Relaxed structures: ScInN2

Biaxial strain was applied to ScInN2 in the (0001) plane. Positive strain is tensile. Indices refer to the conventional cell of the ordered crystal (R-3m). On the cubic axes of the simpler crystal in which Sc and In aren't told apart, (0001) is of the type {111}. The atoms and the rest of the lattice relaxed, so that the only stress is the imposed one.

ScInN2 (R-3m), -1.5% biaxial strain in the (0001) plane, relaxed in PBEsol (Quantum ESPRESSO):
{"group": "R-3m", "cell": {"a": 3.187, "c": 31.649}, "sites": [["In", "6c", 0, 0, 0.1233], ["N", "3a", 0, 0, 0], ["N", "3b", 0, 0, 0.5], ["N", "6c", 0, 0, 0.2535], ["Sc", "6c", 0, 0, 0.3741]]}

ScInN2 (R-3m), -1.5% biaxial strain in the (0001) plane, relaxed in r2SCAN (VASP):
{"group": "R-3m", "cell": {"a": 3.204, "c": 31.845}, "sites": [["In", "6c", 0, 0, 0.1237], ["N", "3a", 0, 0, 0], ["N", "3b", 0, 0, 0.5], ["N", "6c", 0, 0, 0.2528], ["Sc", "6c", 0, 0, 0.3743]]}

ScInN2 (R-3m), -0.75% biaxial strain in the (0001) plane, relaxed in PBEsol (Quantum ESPRESSO):
{"group": "R-3m", "cell": {"a": 3.211, "c": 31.522}, "sites": [["In", "6c", 0, 0, 0.1233], ["N", "3a", 0, 0, 0], ["N", "3b", 0, 0, 0.5], ["N", "6c", 0, 0, 0.2535], ["Sc", "6c", 0, 0, 0.3741]]}

ScInN2 (R-3m), -0.75% biaxial strain in the (0001) plane, relaxed in r2SCAN (VASP):
{"group": "R-3m", "cell": {"a": 3.229, "c": 31.725}, "sites": [["In", "6c", 0, 0, 0.1237], ["N", "3a", 0, 0, 0], ["N", "3b", 0, 0, 0.5], ["N", "6c", 0, 0, 0.2528], ["Sc", "6c", 0, 0, 0.3743]]}

ScInN2 (R-3m), +0.75% biaxial strain in the (0001) plane, relaxed in PBEsol (Quantum ESPRESSO):
{"group": "R-3m", "cell": {"a": 3.259, "c": 31.27}, "sites": [["In", "6c", 0, 0, 0.1233], ["N", "3a", 0, 0, 0], ["N", "3b", 0, 0, 0.5], ["N", "6c", 0, 0, 0.2535], ["Sc", "6c", 0, 0, 0.3742]]}

ScInN2 (R-3m), +0.75% biaxial strain in the (0001) plane, relaxed in r2SCAN (VASP):
{"group": "R-3m", "cell": {"a": 3.277, "c": 31.489}, "sites": [["In", "6c", 0, 0, 0.1237], ["N", "3a", 0, 0, 0], ["N", "3b", 0, 0, 0.5], ["N", "6c", 0, 0, 0.2528], ["Sc", "6c", 0, 0, 0.3744]]}

ScInN2 (R-3m), +1.5% biaxial strain in the (0001) plane, relaxed in PBEsol (Quantum ESPRESSO):
{"group": "R-3m", "cell": {"a": 3.284, "c": 31.146}, "sites": [["In", "6c", 0, 0, 0.1233], ["N", "3a", 0, 0, 0], ["N", "3b", 0, 0, 0.5], ["N", "6c", 0, 0, 0.2535], ["Sc", "6c", 0, 0, 0.3742]]}

ScInN2 (R-3m), +1.5% biaxial strain in the (0001) plane, relaxed in r2SCAN (VASP):
{"group": "R-3m", "cell": {"a": 3.302, "c": 31.372}, "sites": [["In", "6c", 0, 0, 0.1237], ["N", "3a", 0, 0, 0], ["N", "3b", 0, 0, 0.5], ["N", "6c", 0, 0, 0.2528], ["Sc", "6c", 0, 0, 0.3744]]}

ScInN2 (R-3m), +1.5% biaxial strain in the (0001) plane, other dimensions held, relaxed in PBEsol (Quantum ESPRESSO):
{"group": "R-3m", "cell": {"a": 3.284, "c": 31.396}, "sites": [["In", "6c", 0, 0, 0.1233], ["N", "3a", 0, 0, 0], ["N", "3b", 0, 0, 0.5], ["N", "6c", 0, 0, 0.2535], ["Sc", "6c", 0, 0, 0.3742]]}

ScInN2 (R-3m), +1.5% biaxial strain in the (0001) plane, other dimensions held, relaxed in r2SCAN (VASP):
{"group": "R-3m", "cell": {"a": 3.302, "c": 31.608}, "sites": [["In", "6c", 0, 0, 0.1237], ["N", "3a", 0, 0, 0], ["N", "3b", 0, 0, 0.5], ["N", "6c", 0, 0, 0.2528], ["Sc", "6c", 0, 0, 0.3744]]}
